Hexagonal Fe2PBr from first principles

Fe2PBr was derived from Ni2PBr (P-6m2; itself made from MnSe by substitution) by replacing Ni by Fe.

How was it computed?
The geometry is from PBE (GPAW, 650 eV cutoff) under symmetry constraints. Values from the machine-learned potential MACE-MPA-0 follow a separate relaxation.

Computing times, on virtual CPUs of a shared server
Method | k-points | One run
PBE (GPAW) | 13×13×6 | 3.2 min on 2 CPUs
MACE-MPA-0 | n/a | under 1 s on 1 CPU
One run is the wall time to compute the 4-atom cell from scratch, at fixed geometry with those k-points, plus any analysis of its bands, orbitals and charges, which differs between methods.

A machine-learned potential finds that this structure, once disturbed, distorts and gains at least 120 meV per atom. The density of states is a broadened average over interpolated bands, and can be 20% or more from the value at the Fermi level itself. The formation energy's elemental references include the Br2 molecule and orthorhombic P. The Fermi velocity is from interpolated bands, which at times puts it 10 to 20% too low. Bulk Fe2PBr was computed with parallel spins. At its relaxed geometry under PBE, the lower of two antiparallel starts ends about 195 meV per magnetic atom higher, and no other order was tried.

Where are the atoms?
Hexagonal, P-6m2 (No. 187), with a = 3.436 Å, c = 6.234 Å
P 1e (2/3, 1/3, 0)
Fe 2g (0, 0, 0.180)
Br 1d (1/3, 2/3, 1/2)

What does the calculation predict?
Formation energy (eV/atom): PBE gives −0.065, MACE-MPA-0 gives −0.155
Spin moment per atom (μB): PBE gives 0.81
Volume per atom (Å³): PBE gives 15.93, MACE-MPA-0 gives 15.35
Bulk modulus (GPa): MACE-MPA-0 gives 74
Density of states at E_F (states/eV per atom): PBE gives 0.70
Mean Fermi velocity (10⁵ m/s): PBE gives 2.2

It has no band gap in PBE, and the states at the Fermi level are mainly Fe d.

What is known of its stability?
At 0 K, MACE-MPA-0 finds it unstable, with imaginary vibration in a supercell of 16 atoms (down to 27i cm⁻¹).